Relaxed structures: PtTeCl2

Sheets with different numbers of (001) layers were taken from layered PtTeCl2, stacked as in the bulk. Indices refer to the conventional cell of the ordered crystal (P-1). Each sheet stands free in vacuum, and its atoms and in-plane lattice relaxed.

A sheet of PtTeCl2 (P-1), 1 layer, relaxed in r2SCAN+rVV10:
8
Lattice="3.9849 -0.0418 0 -0.7116 6.6794 0 0 0 19.5464" pbc="T T F"
Cl 1.851 6.229 6.551
Te 1.151 0.457 8.357
Cl 2.884 3.572 8.35
Pt 2.934 1.623 9.791
Pt 0.339 5.014 9.755
Cl 0.389 3.066 11.196
Te 2.123 6.18 11.189
Cl 1.423 0.409 12.995

A sheet of PtTeCl2 (P-1), 1 layer, relaxed in rVV10:
8
Lattice="4.0327 -0.0117 0 -0.6689 6.7634 0 0 0 19.5464" pbc="T T F"
Cl 1.991 6.346 6.492
Te 1.157 0.48 8.319
Cl 2.936 3.647 8.32
Pt 2.968 1.671 9.795
Pt 0.396 5.081 9.751
Cl 0.428 3.105 11.227
Te 2.206 6.272 11.227
Cl 1.373 0.405 13.054

A sheet of PtTeCl2 (P-1), 2 layers, relaxed in r2SCAN+rVV10:
16
Lattice="3.9746 -0.0407 0 -0.709 6.6969 0 0 0 26.8245" pbc="T T F"
Cl 1.806 6.234 6.489
Te 1.104 0.454 8.296
Cl 2.833 3.588 8.291
Pt 2.891 1.625 9.723
Pt 0.306 5.022 9.698
Cl 0.376 3.054 11.109
Te 2.103 6.194 11.118
Cl 1.388 0.45 12.928
Cl 2.486 3.962 13.897
Cl 3.498 1.358 15.716
Te 1.062 4.915 15.707
Pt 0.983 2.787 17.102
Pt 2.859 6.087 17.127
Cl 1.041 0.823 18.533
Te 2.77 3.958 18.528
Cl 1.359 4.874 20.335

A sheet of PtTeCl2 (P-1), 2 layers, relaxed in rVV10:
16
Lattice="4.0262 -0.0092 0 -0.6643 6.7925 0 0 0 26.8245" pbc="T T F"
Cl 1.988 6.372 6.464
Te 1.152 0.485 8.294
Cl 2.92 3.691 8.3
Pt 0.411 5.104 9.729
Pt 2.97 1.683 9.756
Cl 0.47 3.092 11.156
Te 2.246 6.305 11.182
Cl 1.382 0.479 13.015
Cl 2.578 4.031 13.809
Te 1.05 4.998 15.643
Cl 3.49 1.417 15.669
Pt 0.99 2.827 17.068
Pt 2.885 6.198 17.096
Cl 1.041 0.819 18.524
Te 2.808 4.025 18.531
Cl 1.308 4.93 20.361

A sheet of PtTeCl2 (P-1), 4 layers, relaxed in r2SCAN+rVV10:
32
Lattice="3.9686 -0.0392 0 -0.7062 6.7073 0 0 0 41.3806" pbc="T T F"
Cl 1.761 6.211 6.391
Te 1.055 0.422 8.197
Cl 2.781 3.563 8.193
Pt 2.84 1.597 9.623
Pt 0.259 5 9.598
Cl 0.329 3.03 11.008
Te 2.056 6.175 11.018
Cl 1.335 0.427 12.827
Cl 2.417 3.946 13.785
Cl 3.423 1.36 15.606
Te 0.991 4.908 15.595
Pt 0.924 2.774 16.994
Pt 2.793 6.083 17.007
Cl 1.002 0.79 18.394
Te 2.726 3.95 18.406
Cl 1.3 4.912 20.217
Cl 3.077 1.72 21.163
Te 1.651 2.683 22.974
Cl -0.593 5.882 22.986
Pt 1.584 0.549 24.373
Pt 3.453 3.858 24.386
Te 3.386 1.724 25.786
Cl 0.955 5.273 25.775
Cl 1.961 2.686 27.596
Cl 3.042 6.205 28.553
Te 2.321 0.457 30.363
Cl 0.079 3.642 30.373
Pt 0.149 1.672 31.782
Pt 1.537 5.035 31.758
Cl 1.596 3.069 33.188
Te -0.646 6.249 33.184
Cl 2.616 0.422 34.99

A sheet of PtTeCl2 (P-1), 4 layers, relaxed in rVV10:
32
Lattice="4.0182 -0.0071 0 -0.6598 6.8126 0 0 0 41.3806" pbc="T T F"
Cl 1.996 6.346 6.452
Te 1.155 0.443 8.281
Cl 2.919 3.661 8.29
Pt 2.972 1.647 9.741
Pt 0.419 5.079 9.715
Cl 0.482 3.06 11.135
Te 2.255 6.286 11.165
Cl 1.384 0.45 13
Cl 2.573 4.019 13.77
Cl 3.472 1.438 15.64
Te 1.046 5 15.606
Pt 1.006 2.819 17.04
Pt 2.889 6.207 17.045
Cl 1.083 0.775 18.442
Te 2.849 4.026 18.478
Cl 1.321 5.01 20.317
Cl 3.166 1.768 21.064
Te 1.638 2.752 22.903
Cl 3.404 6.004 22.938
Pt 1.598 0.571 24.336
Pt 3.482 3.96 24.341
Cl 1.015 5.34 25.741
Te 3.441 1.778 25.774
Cl 1.914 2.759 27.611
Cl 3.103 6.328 28.38
Te 2.232 0.492 30.215
Cl -0.013 3.725 30.246
Pt 1.515 5.131 31.64
Pt 0.049 1.707 31.665
Cl 1.568 3.117 33.091
Te 3.332 6.336 33.099
Cl 2.491 0.433 34.929
